Sc2Hf2Co4Ge7 (I4/mmm)

The starting structure is that of Fe4Hf4Ge7 (I4/mmm), with Fe replaced by Co, and the Hf on one of its sites replaced by Sc.

VASP relaxed the atoms and the lattice in PBE, with PBE PAW potentials (Sc_sv, Co, Ge_d, Hf_pv), a 520 eV cutoff, Gaussian smearing of 0.1 eV and 5×5×5 k-points along the computed cell's own vectors. The spins are collinear and spin–orbit coupling is left out, so no moment has an orbital part. An atom's moment is the part within a sphere round it, so the atoms' moments needn't add up to the cell's.

Computing times, on virtual CPUs of a shared Intel Xeon server
Method | k-points | Work | Runs | Total CPU time
PBE (VASP) | 5×5×5 | 1 cell of 30 atoms, relaxed | 4 | 12 h
A total includes any relaxation, mostly from another method's geometry, and further runs for band edges, spin states, other properties or references, whose cells and meshes can differ.

The PBE formation energy is against the pure elements, each relaxed by the same method, and has no fitted corrections. In a test on known compounds, such values lay typically 0.05 eV per atom from measured enthalpies, and over 0.18 in one case of ten. It doesn't show whether the crystal is stable against other compounds.

The crystal is tetragonal, I4/mmm (No. 139), with a = 13.221 Å, c = 5.218 Å. These and the sites are of the conventional cell, and the computed one has 30 atoms.

Element | Site | Position | Spin moment in PBE (μB)
Sc | 8h | 0.1401, 0.1401, 0 | 0.00
Co | 16k | 0.1485, 0.3515, 1/4 | 0.00
Ge | 8h | 0.2935, 0.2935, 0 | 0.00
Ge | 8i | 0, 0.2896, 0 | 0.00
Ge | 8j | 0.0941, 1/2, 0 | 0.00
Ge | 4e | 0, 0, 0.2490 | 0.00
Hf | 8j | 0, 0.1952, 1/2 | 0.00

Net spin moment of the 30-atom cell: PBE gives 0.00 μB
Formation energy: PBE gives −0.590 eV/atom
Volume: PBE gives 15.20 Å³ per atom

In PBE the state given has no atom with a moment of 0.1 μB or more, and no gap or one of under 0.1 eV. Its spins started with sizes of 2.5 μB on Co. The crystal was first relaxed from a start with parallel spins, and two other patterns of signs were then tried at that geometry. Both ended with much the same moments as the first. An order that wasn't tried may lie lower. The relaxation kept the symmetry of the atoms and their starting spins. Any distortions of under 0.02 Å were then averaged out.